Crystal record: LuScPCl (R3m)

LuScPCl was modelled from LuYPCl (R3m; itself made from YS by substitution) by replacing Y by Sc.

Method
VASP relaxed the cell in PBEsol, with PBE PAW potentials (P, Cl, Sc_sv, Lu_3), a 450 eV cutoff, Gaussian smearing of 0.1 eV. A copy was also relaxed with the machine-learned potential SevenNet-0.

Computing times, on virtual CPUs of a shared server
Method | k-points | One run
PBEsol (VASP) | 11×11×11 | 4.1 min on 1 CPU
LAK (VASP) | 11×11×11 | 10 min on 2 CPUs
SevenNet-0 | n/a | under 1 s on 1 CPU
One run is the wall time to compute the 4-atom cell from scratch, at fixed geometry with those k-points, plus any analysis of its bands, orbitals and charges, which differs between methods.

The density of states is a broadened average over interpolated bands, and can be 20% or more from the value at the Fermi level itself. The formation energy's elemental references include orthorhombic P. The Fermi velocity is from interpolated bands, which at times puts it 10 to 20% too low.

Properties
Property | Method and value
Formation energy (eV/atom) | PBEsol gives −1.511, SevenNet-0 gives −1.547
Volume per atom (Å³) | PBEsol gives 19.72, SevenNet-0 gives 19.77
Bulk modulus (GPa) | SevenNet-0 gives 39
Density of states at E_F (states/eV per atom) | PBEsol gives 0.40
Mean Fermi velocity (10⁵ m/s) | PBEsol gives 4.3

It has no band gap in PBEsol, and the states at the Fermi level are mainly Sc d and Lu d.

Stability
At 0 K, SevenNet-0 finds no imaginary vibration in a supercell of 32 atoms.

Structure
The crystal is trigonal (R3m). Its primitive cell in extended XYZ format, in Å:
4
Lattice="-3.8114 0 0 1.9057 -3.3008 0 1.9057 1.1003 6.2709" pbc="T T T"
P -1.906 -1.1 3.085
Cl 0 0 0.007
Sc 0 -2.201 1.852
Lu 0 0 4.463